Relaxed structures: ZrNbGa

In ZrNbGa, one Ga atom in 10 was replaced by Al, Zn or Cd. All runs used one cell of 30 atoms, in which the atoms and the lattice relaxed.

ZrNbGa (I4/mmm), relaxed in HSE06:
{"group": "I4/mmm", "cell": {"a": 3.846, "c": 15.232}, "sites": [["Ga", "4e", 0, 0, 0.3662], ["Nb", "4c", 0, 0.5, 0], ["Zr", "4e", 0, 0, 0.1785]]}

Al substituting for Ga in ZrNbGa (I4/mmm), 1 in 10, relaxed in r2SCAN:
{"group": "I4", "cell": {"a": 8.63, "c": 15.255}, "sites": [["Al", "2a", 0, 0, 0.9656], ["Ga", "2a", 0, 0, 0.2345], ["Ga", "8c", 0.1001, 0.3004, 0.7341], ["Ga", "8c", 0.1015, 0.2995, 0.466], ["Nb", "4b", 0, 0.5, 0.0999], ["Nb", "8c", 0.0994, 0.8, 0.6002], ["Nb", "8c", 0.1002, 0.8, 0.1001], ["Zr", "2a", 0, 0, 0.4217], ["Zr", "2a", 0, 0, 0.7771], ["Zr", "8c", 0.1001, 0.3001, 0.2786], ["Zr", "8c", 0.1003, 0.3031, 0.9214]]}

Al substituting for Ga in ZrNbGa (I4/mmm), 1 in 10, relaxed in PBEsol:
{"group": "I4", "cell": {"a": 8.556, "c": 15.112}, "sites": [["Al", "2a", 0, 0, 0.9649], ["Ga", "2a", 0, 0, 0.2349], ["Ga", "8c", 0.1001, 0.3005, 0.7344], ["Ga", "8c", 0.1017, 0.2995, 0.4657], ["Nb", "4b", 0, 0.5, 0.0998], ["Nb", "8c", 0.0995, 0.7999, 0.6002], ["Nb", "8c", 0.1, 0.8, 0.1002], ["Zr", "2a", 0, 0, 0.4216], ["Zr", "2a", 0, 0, 0.7767], ["Zr", "8c", 0.1002, 0.3001, 0.2789], ["Zr", "8c", 0.1004, 0.3035, 0.9212]]}

Al substituting for Ga in ZrNbGa (I4/mmm), 1 in 10, relaxed in HSE06:
{"group": "I4", "cell": {"a": 8.607, "c": 15.25}, "sites": [["Al", "2a", 0, 0, 0.9659], ["Ga", "2a", 0, 0, 0.2339], ["Ga", "8c", 0.1001, 0.3004, 0.7336], ["Ga", "8c", 0.1014, 0.2994, 0.4665], ["Nb", "4b", 0, 0.5, 0.0999], ["Nb", "8c", 0.0993, 0.8, 0.6002], ["Nb", "8c", 0.1002, 0.8001, 0.1], ["Zr", "2a", 0, 0, 0.4215], ["Zr", "2a", 0, 0, 0.7773], ["Zr", "8c", 0.1001, 0.3032, 0.9213], ["Zr", "8c", 0.1001, 0.3001, 0.2788]]}

Zn substituting for Ga in ZrNbGa (I4/mmm), 1 in 10, relaxed in r2SCAN:
{"group": "I4", "cell": {"a": 8.616, "c": 15.253}, "sites": [["Ga", "2a", 0, 0, 0.2339], ["Ga", "8c", 0.0999, 0.3002, 0.7341], ["Ga", "8c", 0.1008, 0.3002, 0.4657], ["Nb", "4b", 0, 0.5, 0.1], ["Nb", "8c", 0.0999, 0.7998, 0.1003], ["Nb", "8c", 0.1002, 0.8, 0.6], ["Zn", "2a", 0, 0, 0.9662], ["Zr", "2a", 0, 0, 0.4216], ["Zr", "2a", 0, 0, 0.7781], ["Zr", "8c", 0.1, 0.3002, 0.9215], ["Zr", "8c", 0.1001, 0.2997, 0.2785]]}

Zn substituting for Ga in ZrNbGa (I4/mmm), 1 in 10, relaxed in PBEsol:
{"group": "I4", "cell": {"a": 8.542, "c": 15.108}, "sites": [["Ga", "2a", 0, 0, 0.2343], ["Ga", "8c", 0.0998, 0.3001, 0.7344], ["Ga", "8c", 0.1006, 0.3003, 0.4654], ["Nb", "4b", 0, 0.5, 0.0999], ["Nb", "8c", 0.0999, 0.7999, 0.1003], ["Nb", "8c", 0.1003, 0.8, 0.5999], ["Zn", "2a", 0, 0, 0.9661], ["Zr", "2a", 0, 0, 0.4213], ["Zr", "2a", 0, 0, 0.7786], ["Zr", "8c", 0.1, 0.2996, 0.2787], ["Zr", "8c", 0.1001, 0.2999, 0.9212]]}

Zn substituting for Ga in ZrNbGa (I4/mmm), 1 in 10, relaxed in HSE06:
{"group": "I4", "cell": {"a": 8.596, "c": 15.25}, "sites": [["Ga", "2a", 0, 0, 0.2335], ["Ga", "8c", 0.0998, 0.3004, 0.7336], ["Ga", "8c", 0.1014, 0.2999, 0.4663], ["Nb", "4b", 0, 0.5, 0.1], ["Nb", "8c", 0.0999, 0.7998, 0.1004], ["Nb", "8c", 0.1002, 0.8, 0.6001], ["Zn", "2a", 0, 0, 0.9661], ["Zr", "2a", 0, 0, 0.4214], ["Zr", "2a", 0, 0, 0.7774], ["Zr", "8c", 0.0999, 0.3014, 0.9214], ["Zr", "8c", 0.1001, 0.2995, 0.2786]]}

Cd substituting for Ga in ZrNbGa (I4/mmm), 1 in 10, relaxed in r2SCAN:
{"group": "I4", "cell": {"a": 8.649, "c": 15.315}, "sites": [["Cd", "2a", 0, 0, 0.9606], ["Ga", "2a", 0, 0, 0.234], ["Ga", "8c", 0.0997, 0.3008, 0.7341], ["Ga", "8c", 0.1068, 0.2979, 0.4667], ["Nb", "4b", 0, 0.5, 0.0996], ["Nb", "8c", 0.0988, 0.7992, 0.6002], ["Nb", "8c", 0.1012, 0.7985, 0.1026], ["Zr", "2a", 0, 0, 0.4216], ["Zr", "2a", 0, 0, 0.7717], ["Zr", "8c", 0.1004, 0.2986, 0.2787], ["Zr", "8c", 0.1011, 0.3138, 0.9208]]}

Cd substituting for Ga in ZrNbGa (I4/mmm), 1 in 10, relaxed in PBEsol:
{"group": "I4", "cell": {"a": 8.573, "c": 15.169}, "sites": [["Cd", "2a", 0, 0, 0.9609], ["Ga", "2a", 0, 0, 0.2346], ["Ga", "8c", 0.0996, 0.3009, 0.7344], ["Ga", "8c", 0.1064, 0.2981, 0.4664], ["Nb", "4b", 0, 0.5, 0.0995], ["Nb", "8c", 0.099, 0.7992, 0.6002], ["Nb", "8c", 0.1008, 0.7986, 0.1026], ["Zr", "2a", 0, 0, 0.4215], ["Zr", "2a", 0, 0, 0.7721], ["Zr", "8c", 0.1004, 0.2987, 0.2791], ["Zr", "8c", 0.1012, 0.3126, 0.9204]]}

Cd substituting for Ga in ZrNbGa (I4/mmm), 1 in 10, relaxed in HSE06:
{"group": "I4", "cell": {"a": 8.627, "c": 15.314}, "sites": [["Cd", "2a", 0, 0, 0.9605], ["Ga", "2a", 0, 0, 0.2332], ["Ga", "8c", 0.0995, 0.301, 0.7336], ["Ga", "8c", 0.1079, 0.2971, 0.4673], ["Nb", "4b", 0, 0.5, 0.0995], ["Nb", "8c", 0.0985, 0.7992, 0.6004], ["Nb", "8c", 0.1019, 0.7987, 0.1028], ["Zr", "2a", 0, 0, 0.4209], ["Zr", "2a", 0, 0, 0.7715], ["Zr", "8c", 0.1004, 0.3161, 0.9207], ["Zr", "8c", 0.1005, 0.2979, 0.2789]]}
